Relaxed structures: Ca2IrInN

In Ca2IrInN, one Ir atom in 6 was replaced by Mn, Rh or Pt. All runs used one cell of 30 atoms, in which the atoms and the lattice relaxed.

Ca2IrInN (P4/mmm), relaxed in r2SCAN+rVV10:
{"group": "P4/mmm", "cell": {"a": 5.08, "c": 3.798}, "sites": [["Ca", "2e", 0, 0.5, 0.5], ["In", "1c", 0.5, 0.5, 0], ["Ir", "1a", 0, 0, 0], ["N", "1b", 0, 0, 0.5]]}

Mn substituting for Ir in Ca2IrInN (P4/mmm), 1 in 6, spin-polarized, relaxed in r2SCAN:
{"group": "I4/mmm", "cell": {"a": 7.226, "c": 22.828}, "sites": [["Ca", "8f", 0.25, 0.25, 0.25], ["Ca", "16m", 0.2493, 0.2493, 0.085], ["In", "4c", 0, 0.5, 0], ["In", "8g", 0, 0.5, 0.1675], ["Ir", "2b", 0, 0, 0.5], ["Ir", "4e", 0, 0, 0.1674], ["Ir", "4e", 0, 0, 0.333], ["Mn", "2a", 0, 0, 0], ["N", "4e", 0, 0, 0.0817], ["N", "4e", 0, 0, 0.2504], ["N", "4e", 0, 0, 0.4166]]}

Mn substituting for Ir in Ca2IrInN (P4/mmm), 1 in 6, spin-polarized, relaxed in PBEsol:
{"group": "I4/mmm", "cell": {"a": 7.136, "c": 22.6}, "sites": [["Ca", "8f", 0.25, 0.25, 0.25], ["Ca", "16m", 0.2486, 0.2486, 0.0837], ["In", "4c", 0, 0.5, 0], ["In", "8g", 0, 0.5, 0.1665], ["Ir", "2b", 0, 0, 0.5], ["Ir", "4e", 0, 0, 0.1648], ["Ir", "4e", 0, 0, 0.3328], ["Mn", "2a", 0, 0, 0], ["N", "4e", 0, 0, 0.0788], ["N", "4e", 0, 0, 0.249], ["N", "4e", 0, 0, 0.4164]]}

Mn substituting for Ir in Ca2IrInN (P4/mmm), 1 in 6, spin-polarized, relaxed in r2SCAN+rVV10:
{"group": "I4/mmm", "cell": {"a": 7.175, "c": 22.815}, "sites": [["Ca", "8f", 0.25, 0.25, 0.25], ["Ca", "16m", 0.2494, 0.2494, 0.085], ["In", "4c", 0, 0.5, 0], ["In", "8g", 0, 0.5, 0.1674], ["Ir", "2b", 0, 0, 0.5], ["Ir", "4e", 0, 0, 0.1673], ["Ir", "4e", 0, 0, 0.333], ["Mn", "2a", 0, 0, 0], ["N", "4e", 0, 0, 0.0816], ["N", "4e", 0, 0, 0.2503], ["N", "4e", 0, 0, 0.4165]]}

Rh substituting for Ir in Ca2IrInN (P4/mmm), 1 in 6, relaxed in r2SCAN:
{"group": "I4/mmm", "cell": {"a": 7.228, "c": 22.84}, "sites": [["Ca", "8f", 0.25, 0.25, 0.25], ["Ca", "16m", 0.2494, 0.2494, 0.0834], ["In", "4c", 0, 0.5, 0], ["In", "8g", 0, 0.5, 0.1669], ["Ir", "2b", 0, 0, 0.5], ["Ir", "4e", 0, 0, 0.1673], ["Ir", "4e", 0, 0, 0.3335], ["N", "4e", 0, 0, 0.0844], ["N", "4e", 0, 0, 0.2504], ["N", "4e", 0, 0, 0.4168], ["Rh", "2a", 0, 0, 0]]}

Rh substituting for Ir in Ca2IrInN (P4/mmm), 1 in 6, relaxed in PBEsol:
{"group": "I4/mmm", "cell": {"a": 7.13, "c": 22.787}, "sites": [["Ca", "8f", 0.25, 0.25, 0.25], ["Ca", "16m", 0.2495, 0.2495, 0.0834], ["In", "4c", 0, 0.5, 0], ["In", "8g", 0, 0.5, 0.1668], ["Ir", "2b", 0, 0, 0.5], ["Ir", "4e", 0, 0, 0.1671], ["Ir", "4e", 0, 0, 0.3334], ["N", "4e", 0, 0, 0.084], ["N", "4e", 0, 0, 0.2503], ["N", "4e", 0, 0, 0.4167], ["Rh", "2a", 0, 0, 0]]}

Rh substituting for Ir in Ca2IrInN (P4/mmm), 1 in 6, relaxed in r2SCAN+rVV10:
{"group": "I4/mmm", "cell": {"a": 7.174, "c": 22.834}, "sites": [["Ca", "8f", 0.25, 0.25, 0.25], ["Ca", "16m", 0.2494, 0.2494, 0.0834], ["In", "4c", 0, 0.5, 0], ["In", "8g", 0, 0.5, 0.1668], ["Ir", "2b", 0, 0, 0.5], ["Ir", "4e", 0, 0, 0.1673], ["Ir", "4e", 0, 0, 0.3335], ["N", "4e", 0, 0, 0.0844], ["N", "4e", 0, 0, 0.2504], ["N", "4e", 0, 0, 0.4168], ["Rh", "2a", 0, 0, 0]]}

Pt substituting for Ir in Ca2IrInN (P4/mmm), 1 in 6, relaxed in r2SCAN:
{"group": "I4/mmm", "cell": {"a": 7.228, "c": 22.914}, "sites": [["Ca", "8f", 0.25, 0.25, 0.25], ["Ca", "16m", 0.2495, 0.2495, 0.0838], ["In", "4c", 0, 0.5, 0], ["In", "8g", 0, 0.5, 0.1673], ["Ir", "2b", 0, 0, 0.5], ["Ir", "4e", 0, 0, 0.1687], ["Ir", "4e", 0, 0, 0.3334], ["N", "4e", 0, 0, 0.0858], ["N", "4e", 0, 0, 0.2509], ["N", "4e", 0, 0, 0.4167], ["Pt", "2a", 0, 0, 0]]}

Pt substituting for Ir in Ca2IrInN (P4/mmm), 1 in 6, relaxed in PBEsol:
{"group": "I4/mmm", "cell": {"a": 7.132, "c": 22.853}, "sites": [["Ca", "8f", 0.25, 0.25, 0.25], ["Ca", "16m", 0.2497, 0.2497, 0.0838], ["In", "4c", 0, 0.5, 0], ["In", "8g", 0, 0.5, 0.1673], ["Ir", "2b", 0, 0, 0.5], ["Ir", "4e", 0, 0, 0.1684], ["Ir", "4e", 0, 0, 0.3334], ["N", "4e", 0, 0, 0.0854], ["N", "4e", 0, 0, 0.2508], ["N", "4e", 0, 0, 0.4166], ["Pt", "2a", 0, 0, 0]]}

Pt substituting for Ir in Ca2IrInN (P4/mmm), 1 in 6, relaxed in r2SCAN+rVV10:
{"group": "I4/mmm", "cell": {"a": 7.173, "c": 22.91}, "sites": [["Ca", "8f", 0.25, 0.25, 0.25], ["Ca", "16m", 0.2494, 0.2494, 0.0838], ["In", "4c", 0, 0.5, 0], ["In", "8g", 0, 0.5, 0.1673], ["Ir", "2b", 0, 0, 0.5], ["Ir", "4e", 0, 0, 0.1687], ["Ir", "4e", 0, 0, 0.3334], ["N", "4e", 0, 0, 0.0858], ["N", "4e", 0, 0, 0.2509], ["N", "4e", 0, 0, 0.4166], ["Pt", "2a", 0, 0, 0]]}
